Relaxed structures: MgLaSn

In MgLaSn, one La atom in 9 was replaced by Zr or Ce. All runs used one cell of 27 atoms, in which the atoms and the lattice relaxed.

MgLaSn (P-62m), relaxed in r2SCAN:
{"group": "P-62m", "cell": {"a": 7.966, "c": 4.675}, "sites": [["La", "3g", 0, 0.593, 0.5], ["Mg", "3f", 0, 0.2409, 0], ["Sn", "1b", 0, 0, 0.5], ["Sn", "2c", "1/3", "2/3", 0]]}

MgLaSn (started in P-62m), relaxed in PBEsol:
{"group": "P31m", "cell": {"a": 7.866, "c": 4.622}, "sites": [["La", "3c", 0, 0.5917, 0], ["Mg", "3c", 0, 0.2437, 0.5], ["Sn", "1a", 0, 0, 0.0001], ["Sn", "2b", "1/3", "2/3", 0.4999]]}

MgLaSn (started in P-62m), relaxed in HSE12s:
{"group": "P31m", "cell": {"a": 7.971, "c": 4.658}, "sites": [["La", "3c", 0, 0.4064, 0.9999], ["Mg", "3c", 0, 0.7572, 0.5001], ["Sn", "1a", 0, 0, 0], ["Sn", "2b", "1/3", "2/3", 0.5]]}

MgLaSn (started in P-62m), relaxed in HSE06:
{"group": "P31m", "cell": {"a": 7.96, "c": 4.652}, "sites": [["La", "3c", 0, 0.5938, 0.0001], ["Mg", "3c", 0, 0.2424, 0.5], ["Sn", "1a", 0, 0, 0.9999], ["Sn", "2b", "1/3", "2/3", 0.4999]]}

Zr substituting for La in MgLaSn (P-62m), 1 in 9, relaxed in r2SCAN:
27
Lattice="3.9724 6.7951 4.6243 -7.9498 0 4.6286 3.9724 -6.7951 4.6243" pbc="T T T"
Mg 0.996 -1.624 2.302
Mg 0.996 1.624 2.302
Mg -1.949 0 2.404
La -1.645 -2.693 4.633
Sn -7.718 0 4.596
Zr -4.744 0 4.625
La 3.343 0 4.642
La -1.645 2.693 4.633
La 2.333 -4.061 4.651
Sn 0.16 0 4.655
La 2.333 4.061 4.651
Mg -1.979 0 6.777
Sn -4.031 -2.182 6.869
Sn -4.031 2.182 6.869
Sn -0.042 -4.643 6.997
Sn 3.978 -2.304 6.96
Mg 0.936 -1.68 6.982
Mg 0.936 1.68 6.982
Sn 3.978 2.304 6.96
Sn -0.042 4.643 6.997
La -1.662 -2.817 9.221
Sn -0.082 0 9.232
La 3.195 0 9.249
La -1.662 2.817 9.221
Mg 0.961 -1.657 11.522
Mg 0.961 1.657 11.522
Mg -1.889 0 11.642

Zr substituting for La in MgLaSn (P-62m), 1 in 9, relaxed in PBEsol:
27
Lattice="3.9329 6.7066 4.5688 -7.8683 0 4.571 3.9329 -6.7066 4.5688" pbc="T T T"
Mg 0.996 -1.617 2.273
Mg 0.996 1.617 2.273
Mg -1.917 0 2.354
Sn -7.661 0 4.542
La 2.303 -3.993 4.592
La -1.615 -2.683 4.583
Zr -4.7 0 4.57
Sn 0.139 0 4.599
La 3.299 0 4.576
La -1.615 2.683 4.583
La 2.303 3.993 4.592
Mg -1.959 0 6.72
Sn -3.983 -2.155 6.775
Sn -3.983 2.155 6.775
Sn -0.029 -4.586 6.925
Sn 3.934 -2.265 6.872
Mg 0.942 -1.679 6.899
Mg 0.942 1.679 6.899
Sn 3.934 2.265 6.872
Sn -0.029 4.586 6.925
La -1.659 -2.782 9.105
Sn -0.071 0 9.121
La 3.172 0 9.145
La -1.659 2.782 9.105
Mg 0.957 -1.651 11.383
Mg 0.957 1.651 11.383
Mg -1.897 0 11.489

Zr substituting for La in MgLaSn (P-62m), 1 in 9, relaxed in HSE12s:
27
Lattice="3.9745 6.798 4.6064 -7.9546 0 4.6112 3.9745 -6.798 4.6064" pbc="T T T"
Mg 0.998 -1.635 2.299
Mg 0.998 1.635 2.299
Mg -1.95 0 2.38
La 2.338 -4.069 4.635
La -1.636 -2.692 4.619
Sn -7.703 0 4.568
Zr -4.745 0 4.605
Sn 0.15 0 4.645
La 3.334 0 4.628
La -1.636 2.692 4.619
La 2.338 4.069 4.635
Sn -4.038 -2.177 6.837
Mg -1.988 0 6.768
Sn -4.038 2.177 6.837
Sn 3.98 -2.305 6.935
Sn 3.98 2.305 6.935
Sn -0.04 -4.658 6.976
Mg 0.945 -1.697 6.96
Mg 0.945 1.697 6.96
Sn -0.04 4.658 6.976
La -1.664 -2.821 9.182
Sn -0.09 0 9.194
La 3.189 0 9.212
La -1.664 2.821 9.182
Mg 0.96 -1.677 11.466
Mg 0.96 1.677 11.466
Mg -1.907 0 11.596

Zr substituting for La in MgLaSn (P-62m), 1 in 9, relaxed in HSE06:
27
Lattice="3.9671 6.7931 4.602 -7.9385 0 4.6056 3.9671 -6.7931 4.602" pbc="T T T"
Mg 0.993 -1.633 2.295
Mg 0.993 1.633 2.295
Mg -1.943 0 2.379
La 2.335 -4.058 4.632
La -1.633 -2.681 4.613
Sn -7.697 0 4.56
Zr -4.74 0 4.592
Sn 0.16 0 4.645
La 3.341 0 4.623
La -1.633 2.681 4.613
La 2.335 4.058 4.632
Sn -4.03 -2.177 6.83
Mg -1.982 0 6.752
Sn -4.03 2.177 6.83
Sn 3.977 -2.303 6.932
Sn 3.977 2.303 6.932
Sn -0.039 -4.654 6.963
Mg 0.942 -1.696 6.957
Mg 0.942 1.696 6.957
Sn -0.039 4.654 6.963
La -1.657 -2.822 9.172
Sn -0.099 0 9.184
La 3.178 0 9.207
La -1.657 2.822 9.172
Mg 0.958 -1.676 11.453
Mg 0.958 1.676 11.453
Mg -1.899 0 11.59
